Relaxed structures: Ti4Co3Ni

In Ti4Co3Ni, every Ti atom was replaced by Mn, Nb or Ta. Each began in the structure of Ti4Co3Ni, and the atoms and the lattice relaxed within its symmetry.

Ti4Co3Ni (Amm2), relaxed in PBEsol:
{"group": "Amm2", "cell": {"a": 4.008, "b": 2.961, "c": 17.43}, "sites": [["Co", "2a", 0, 0, 0.332], ["Co", "2b", 0.5, 0, 0.4404], ["Co", "2b", 0.5, 0, 0.667], ["Ni", "2a", 0, 0, 0.5612], ["Ti", "2a", 0, 0, 0.1955], ["Ti", "2a", 0, 0, 0.938], ["Ti", "2b", 0.5, 0, 0.0607], ["Ti", "2b", 0.5, 0, 0.8051]]}

Ti4Co3Ni (Amm2), relaxed in HSE06:
{"group": "Amm2", "cell": {"a": 4.037, "b": 2.938, "c": 17.562}, "sites": [["Co", "2a", 0, 0, 0.3327], ["Co", "2b", 0.5, 0, 0.4405], ["Co", "2b", 0.5, 0, 0.6667], ["Ni", "2a", 0, 0, 0.5597], ["Ti", "2a", 0, 0, 0.1962], ["Ti", "2a", 0, 0, 0.9382], ["Ti", "2b", 0.5, 0, 0.0619], ["Ti", "2b", 0.5, 0, 0.8041]]}

Mn4Co3Ni (Amm2), relaxed in r2SCAN (doubtful: a missing or small moment may come from starting with too little spin, or none):
{"group": "Amm2", "cell": {"a": 3.856, "b": 2.393, "c": 17.686}, "sites": [["Co", "2a", 0, 0, 0.3411], ["Co", "2b", 0.5, 0, 0.4159], ["Co", "2b", 0.5, 0, 0.6591], ["Mn", "2a", 0, 0, 0.2097], ["Mn", "2a", 0, 0, 0.9601], ["Mn", "2b", 0.5, 0, 0.0377], ["Mn", "2b", 0.5, 0, 0.7923], ["Ni", "2a", 0, 0, 0.584]]}

Mn4Co3Ni (Amm2), relaxed in HSE06 (doubtful: a missing or small moment may come from starting with too little spin, or none):
{"group": "Amm2", "cell": {"a": 3.84, "b": 2.368, "c": 17.638}, "sites": [["Co", "2a", 0, 0, 0.341], ["Co", "2b", 0.5, 0, 0.4162], ["Co", "2b", 0.5, 0, 0.6593], ["Mn", "2a", 0, 0, 0.2103], ["Mn", "2a", 0, 0, 0.9603], ["Mn", "2b", 0.5, 0, 0.0367], ["Mn", "2b", 0.5, 0, 0.7922], ["Ni", "2a", 0, 0, 0.584]]}

Nb4Co3Ni (Amm2), relaxed in r2SCAN:
{"group": "Amm2", "cell": {"a": 4.209, "b": 2.835, "c": 18.852}, "sites": [["Co", "2a", 0, 0, 0.3302], ["Co", "2b", 0.5, 0, 0.4214], ["Co", "2b", 0.5, 0, 0.6686], ["Nb", "2a", 0, 0, 0.1975], ["Nb", "2a", 0, 0, 0.9452], ["Nb", "2b", 0.5, 0, 0.0518], ["Nb", "2b", 0.5, 0, 0.8034], ["Ni", "2a", 0, 0, 0.5818]]}

Nb4Co3Ni (Amm2), relaxed in HSE06:
{"group": "Amm2", "cell": {"a": 4.186, "b": 2.803, "c": 18.931}, "sites": [["Co", "2a", 0, 0, 0.3304], ["Co", "2a", 0, 0, 0.5794], ["Co", "2b", 0.5, 0, 0.6697], ["Nb", "2a", 0, 0, 0.1973], ["Nb", "2a", 0, 0, 0.9481], ["Nb", "2b", 0.5, 0, 0.0557], ["Nb", "2b", 0.5, 0, 0.8028], ["Ni", "2b", 0.5, 0, 0.4165]]}

Ta4Co3Ni (Amm2), unstable to distortion according to a learned potential, relaxed in r2SCAN:
{"group": "Amm2", "cell": {"a": 4.151, "b": 2.899, "c": 18.673}, "sites": [["Co", "2a", 0, 0, 0.3322], ["Co", "2a", 0, 0, 0.576], ["Co", "2b", 0.5, 0, 0.6694], ["Ni", "2b", 0.5, 0, 0.4195], ["Ta", "2a", 0, 0, 0.1967], ["Ta", "2a", 0, 0, 0.9464], ["Ta", "2b", 0.5, 0, 0.0566], ["Ta", "2b", 0.5, 0, 0.8032]]}

Ta4Co3Ni (Amm2), unstable to distortion according to a learned potential, relaxed in HSE06:
{"group": "Amm2", "cell": {"a": 4.164, "b": 2.85, "c": 18.835}, "sites": [["Co", "2a", 0, 0, 0.3305], ["Co", "2b", 0.5, 0, 0.4214], ["Co", "2b", 0.5, 0, 0.6693], ["Ni", "2a", 0, 0, 0.5826], ["Ta", "2a", 0, 0, 0.1965], ["Ta", "2a", 0, 0, 0.9437], ["Ta", "2b", 0.5, 0, 0.0529], ["Ta", "2b", 0.5, 0, 0.8032]]}

Mn4Co3Ni (Amm2), held on the lattice of Ti4Co3Ni, spin-polarized, relaxed in PBEsol:
{"group": "Amm2", "cell": {"a": 4.008, "b": 2.961, "c": 17.43}, "sites": [["Co", "2a", 0, 0, 0.3231], ["Co", "2a", 0, 0, 0.5592], ["Co", "2b", 0.5, 0, 0.6767], ["Mn", "2a", 0, 0, 0.1779], ["Mn", "2a", 0, 0, 0.9397], ["Mn", "2b", 0.5, 0, 0.0623], ["Mn", "2b", 0.5, 0, 0.8202], ["Ni", "2b", 0.5, 0, 0.4408]]}

Mn4Co3Ni (Amm2), held on the lattice of Ti4Co3Ni, spin-polarized, relaxed in r2SCAN:
{"group": "Amm2", "cell": {"a": 4.027, "b": 2.977, "c": 17.558}, "sites": [["Co", "2a", 0, 0, 0.3161], ["Co", "2b", 0.5, 0, 0.442], ["Co", "2b", 0.5, 0, 0.6831], ["Mn", "2a", 0, 0, 0.1724], ["Mn", "2a", 0, 0, 0.9394], ["Mn", "2b", 0.5, 0, 0.06], ["Mn", "2b", 0.5, 0, 0.8287], ["Ni", "2a", 0, 0, 0.5583]]}

Mn4Co3Ni (Amm2), held on the lattice of Ti4Co3Ni, spin-polarized, relaxed in HSE06:
{"group": "Amm2", "cell": {"a": 4.037, "b": 2.938, "c": 17.56}, "sites": [["Co", "2a", 0, 0, 0.3145], ["Co", "2a", 0, 0, 0.5576], ["Co", "2b", 0.5, 0, 0.6863], ["Mn", "2a", 0, 0, 0.1703], ["Mn", "2a", 0, 0, 0.94], ["Mn", "2b", 0.5, 0, 0.06], ["Mn", "2b", 0.5, 0, 0.8296], ["Ni", "2b", 0.5, 0, 0.4418]]}
